Crystal record: Sr3ZrTi2O9 (Cmmm)

The starting structure is that of SrTiO3 (Pm-3m), with 1/3 of the Ti replaced by Zr in one ordered arrangement.

The geometry is from r2SCAN (VASP, 520 eV cutoff) under symmetry constraints. Single-point runs followed with local-orbital PBE+U (SIESTA; U = 3 eV on Ti 3d). Values from LDA (VASP) follow a separate relaxation.

Computing times, on virtual CPUs of a shared server
Method | k-points | One run
r2SCAN (VASP) | 5×5×7 | not given
r2SCAN (GPAW) | 5×5×7 | 37 min on 8 CPUs
LDA (VASP) | 5×5×7 | not given
PBE+U (SIESTA) | 5×5×7 | not given
TPSS (Quantum ESPRESSO) | 5×5×7 | not given
One run is the wall time to compute the 15-atom cell from scratch, at fixed geometry with those k-points, plus any analysis of its bands, orbitals and charges, which differs between methods.

A machine-learned potential finds that this structure, once disturbed, distorts and gains at least 7 meV per atom.

The crystal is orthorhombic (Cmmm). Its primitive cell in fractional coordinates:
a, b, c = 8.915, 8.915, 4.016 Å; α, β, γ = 90°, 90°, 143.14°
O 0.5 0 0.5
O 0.3471 0.1734 0.5
O 0.6705 0.3295 0
O 0.8266 0.6529 0.5
O 0.6529 0.8266 0.5
O 0 0 0
O 0.1734 0.3471 0.5
O 0 0.5 0.5
O 0.3295 0.6705 0
Ti 0.6684 0.3316 0.5
Ti 0.3316 0.6684 0.5
Sr 0.1725 0.8275 0
Sr 0.5 0.5 0
Sr 0.8275 0.1725 0
Zr 0 0 0.5

Property | r2SCAN | LDA | PBE+U
Band gap (eV) | 2.58 | 2.11 | 2.45
Formation energy (eV/atom) | −3.517 | −3.604 | n/a
Volume per atom (Å³) | 12.76 | 12.29 | n/a
Harmonic-mean electron mass (m_e) | 0.672 | 0.572 | 0.630

In r2SCAN the gap is indirect; the valence edge is mainly O p; the conduction edge is mainly Ti d.

A sample of this composition has been made, with a cell that fits Pm-3m (Rendón-Angeles et al., 2026).

At 0 K, LDA finds it unstable, with imaginary vibration at the zone centre (down to 179i cm⁻¹).